Relaxed structures: TaS2

Sheets with different numbers of (0001) layers were taken from layered TaS2, stacked as in the bulk. Each sheet stands free in vacuum, and its atoms and in-plane lattice relaxed.

TaS2 (R-3m), relaxed in PBE+D3(BJ) (VASP):
{"group": "R-3m", "cell": {"a": 3.328, "c": 35.198}, "sites": [["S", "6c", 0, 0, 0.2073], ["S", "6c", 0, 0, 0.3715], ["Ta", "6c", 0, 0, 0.082]]}

TaS2 (R-3m), relaxed in rev-vdW-DF2 (CP2K):
{"group": "R-3m", "cell": {"a": 3.348, "c": 35.587}, "sites": [["S", "6c", 0, 0, 0.2079], ["S", "6c", 0, 0, 0.3724], ["Ta", "6c", 0, 0, 0.0822]]}

A sheet of TaS2 (R-3m), 1 layer, relaxed in PBE+D3(BJ) (VASP):
3
Lattice="3.3426 0 0 -1.6713 2.8948 0 0 0 16.0911" pbc="T T F"
S 1.671 0.965 6.502
Ta 0 0 8.045
S 0 1.93 9.588

A sheet of TaS2 (R-3m), 2 layers, relaxed in PBE+D3(BJ) (VASP):
6
Lattice="3.3356 0 0 -1.6678 2.8887 0 0 0 22.0434" pbc="T T F"
S 1.668 0.963 6.495
Ta 0 0 8.044
S 0 1.926 9.584
S 0 0 12.459
Ta 0 1.926 13.999
S 1.668 0.963 15.548

A sheet of TaS2 (R-3m), 2 layers, relaxed in rev-vdW-DF2 (CP2K):
6
Lattice="3.3506 0 0 -1.6753 2.9017 0 0 0 22.0434" pbc="T T F"
S 1.675 0.967 6.487
Ta 0 0 8.025
S 0 1.934 9.558
S 0 0 12.486
Ta 0 1.934 14.018
S 1.675 0.967 15.556

A sheet of TaS2 (R-3m), 4 layers, relaxed in PBE+D3(BJ) (VASP):
12
Lattice="3.3327 0 0 -1.6664 2.8862 0 0 0 33.7721" pbc="T T F"
S 1.666 0.962 6.504
Ta 0 0 8.054
S 0 1.924 9.595
S 0 0 12.458
Ta 0 1.924 14.002
S 1.666 0.962 15.544
S 0 0 18.228
Ta 0 1.924 19.77
S 1.666 0.962 21.314
S 0 1.924 24.177
Ta 1.666 0.962 25.719
S 0 0 27.268

A sheet of TaS2 (R-3m), 4 layers, relaxed in rev-vdW-DF2 (CP2K):
12
Lattice="3.3502 0 0 -1.6751 2.9014 0 0 0 33.7721" pbc="T T F"
S 1.675 0.967 6.429
Ta 0 0 7.967
S 0 1.934 9.5
S 0 0 12.43
Ta 0 1.934 13.965
S 1.675 0.967 15.498
S 0 0 18.274
Ta 0 1.934 19.807
S 1.675 0.967 21.342
S 0 1.934 24.272
Ta 1.675 0.967 25.805
S 0 0 27.343
